Relaxed structures: RbAu4In2

Films of RbAu4In2 with (101) faces were cut to different thicknesses. Each has the bulk's composition, and bare surfaces. The in-plane lattice was held at the bulk's, and all atoms relaxed.

RbAu4In2 (I4/mcm), relaxed in PBEsol:
{"group": "I4/mcm", "cell": {"a": 8.834, "c": 8.263}, "sites": [["Au", "16l", 0.1511, 0.3489, 0.1656], ["In", "8h", 0.143, 0.357, 0.5], ["Rb", "4a", 0, 0, 0.25]]}

The (101) surface of RbAu4In2 (I4/mcm), 6.0 Å film, relaxed in PBEsol:
14
Lattice="7.4889 -0.0003 0 -2.2795 7.1335 0 0 0 18.8535" pbc="T T F"
Rb 0.929 4.475 6.884
Au 6.482 1.535 7.064
In 4.545 3.5 7.507
Au 3.725 6.103 7.986
In 1.279 0.651 8.19
Au 3.992 0.911 8.348
Au -1.466 5.16 9.139
Au 6.024 2.448 9.714
Au 0.566 6.697 10.505
In 3.279 6.958 10.663
Au 0.833 1.506 10.868
In 0.013 4.109 11.347
Au -1.924 6.074 11.789
Rb 3.629 3.134 11.97

The (101) surface of RbAu4In2 (I4/mcm), 9.1 Å film, relaxed in PBEsol:
21
Lattice="7.4889 -0.0003 0 -2.2795 7.1335 0 0 0 21.871" pbc="T T F"
Rb 0.659 4.794 6.766
Au 6.44 1.426 7.142
In 4.607 3.451 7.502
Au 3.703 5.948 7.685
Au 3.933 0.831 8.144
In 1.235 0.99 8.538
Au -0.738 2.931 9.441
Au -1.68 5.487 9.462
In 5.797 0.064 10.203
Au 0.574 6.833 10.476
Rb 3.533 3.129 10.936
Au 0.473 1.438 11.395
In -0.075 4.353 11.668
Au 5.086 6.014 12.409
Au 2.365 6.133 12.43
In 2.195 0.289 13.333
Au 1.223 2.81 13.727
Au -1.322 4.149 14.186
In 3.514 4.249 14.369
Au 1.027 5.38 14.729
Rb 5.994 0.898 15.105

The (101) surface of RbAu4In2 (I4/mcm), 12.1 Å film, relaxed in PBEsol:
28
Lattice="7.4889 -0.0003 0 -2.2795 7.1335 0 0 0 24.8885" pbc="T T F"
Rb 0.65 4.121 6.589
Au 6.319 1.084 7.14
In 4.513 3.241 7.404
Au 3.684 0.681 7.756
Au 3.335 5.652 7.915
In 1.105 0.587 8.601
Au 5.76 5.079 9.2
Au 6.542 2.473 9.544
Au 0.95 5.949 9.683
In 3.563 6.869 10.362
Rb 3.328 2.871 10.781
Au 0.499 1.177 11.456
In -0.394 4.312 11.544
Au 1.973 5.748 12.349
Au 4.864 5.665 12.539
In -0.258 7.102 13.345
Au 1.129 3.103 13.433
Rb 5.789 1.409 14.108
In 3.274 4.544 14.527
Au -1.602 5.465 15.205
Au 2.575 1.807 15.345
Au 1.077 6.334 15.688
In 0.523 3.693 16.288
Au 3.503 5.761 16.974
Au 5.433 3.598 17.132
In 4.604 1.039 17.485
Au 2.798 3.195 17.748
Rb 0.978 0.159 18.299

The (101) surface of RbAu4In2 (I4/mcm), 15.1 Å film, relaxed in PBEsol:
35
Lattice="7.4889 -0.0003 0 -2.2795 7.1335 0 0 0 27.9059" pbc="T T F"
Rb 0.709 4.687 6.878
Au 6.423 1.46 7.08
In 4.613 3.473 7.487
Au 3.726 5.991 7.752
Au 3.917 0.83 8.117
In 1.178 0.816 8.446
Au 5.764 5.378 9.521
Au 6.564 2.745 9.557
In 3.393 7.114 10.31
Au 0.603 6.777 10.424
Rb 3.299 3.168 10.748
Au 0.539 1.262 11.299
In -0.263 4.323 11.679
Au 4.861 5.83 12.373
Au 2.069 5.816 12.538
In 2.033 0.195 13.317
Au 1.303 2.986 13.48
Rb 5.801 1.449 13.953
Au -1.134 4.765 14.426
In 3.474 4.612 14.589
Au 1.329 6.357 15.368
Au 2.772 1.887 15.532
In 0.617 3.681 16.227
Au 4.946 3.513 16.607
Rb -1.568 6.722 17.158
Au 2.69 5.252 17.482
In 4.442 0.879 17.596
Au -0.686 2.571 18.348
Au 2.066 2.61 18.385
In 4.326 3.986 19.46
Au 3.506 6.599 19.788
Au 3.271 0.855 20.153
In 0.602 0.933 20.419
Au 5.623 2.045 20.826
Rb 0.667 4.717 21.028
